Computed properties of Cu3Ga2 (C2/m)

The starting structure is a calculated one from the Alexandria database (agm003287092).

The geometry is from PBEsol (our DFT code, 420 eV cutoff) under symmetry constraints. Values from the machine-learned potential PET-OMAD-S follow a separate relaxation.

Computing times, on virtual CPUs of a shared AMD EPYC server
Method | k-points | One run
PBEsol (our DFT code) | 11×11×8 | 66 s on 1 CPU
SCAN+rVV10 (VASP) | 11×11×8 | not given
r2SCAN (our DFT code) | 11×11×8 | 50 s on 1 CPU
HSE06 (our DFT code) | 9×9×7 | 67 s on 4 CPUs
HISS+SOC (our DFT code) | 9×9×7 | 2.9 min on 16 CPUs
PET-OMAD-S | n/a | under 1 s on 1 CPU
One run is the wall time to compute the 5-atom cell from scratch, at fixed geometry with those k-points, plus any analysis of its bands, orbitals and charges, which differs between methods.

The plasma energy is the unscreened one, from the bands' slopes on the Fermi surface, which was sampled on a fine grid of its own, and not on the k-mesh. It is not the plasmon's energy, which is shifted by transitions between bands. Among metals that have been measured, Drude fits to optical data mostly come within 10% of such values for simple and noble metals. They are up to about 40% lower for transition metals and their compounds, and lower still for strongly correlated ones. The mean over directions is a root mean square. The product ρλ of resistivity and mean free path follows from the Fermi surface alone, which was sampled on a fine grid of its own, and not on the k-mesh. It assumes one mean free path λ for all electrons, and gives neither ρ nor λ by itself. The smaller it is, the less resistivity a thin film's or wire's surfaces add. As a guide to real films it is rough: among metals that have been measured, fits to resistivity against thickness match it for some, and are larger for most, at times tenfold. The mean over directions is a harmonic one.

Property | Method and value
Formation energy (eV/atom) | PBEsol gives −0.082, PET-OMAD-S gives −0.096
Volume per atom (Å³) | PBEsol gives 12.69, PET-OMAD-S gives 12.69
Drude plasma energy (mean over directions), in eV | PBEsol gives 8.30
Resistivity times mean free path, ρλ (mean over directions), in 10⁻¹⁶ Ω m² | PBEsol gives 8.20

It has no band gap in PBEsol. It has none in HSE06 or HISS+SOC either.

At 0 K, PBEsol finds no imaginary vibration in a supercell of 160 atoms.

The crystal is monoclinic (C2/m). Its primitive cell in POSCAR format:
Cu3Ga2
1.0
4.09 -1.8169 -0.0208
4.09 1.8169 -0.0208
-4.0295 0 4.2903
Cu Ga
3 2
Direct
0 0 0
0.4027 0.4027 0.6044
0.5973 0.5973 0.3956
0.2034 0.2034 0.7919
0.7966 0.7966 0.2081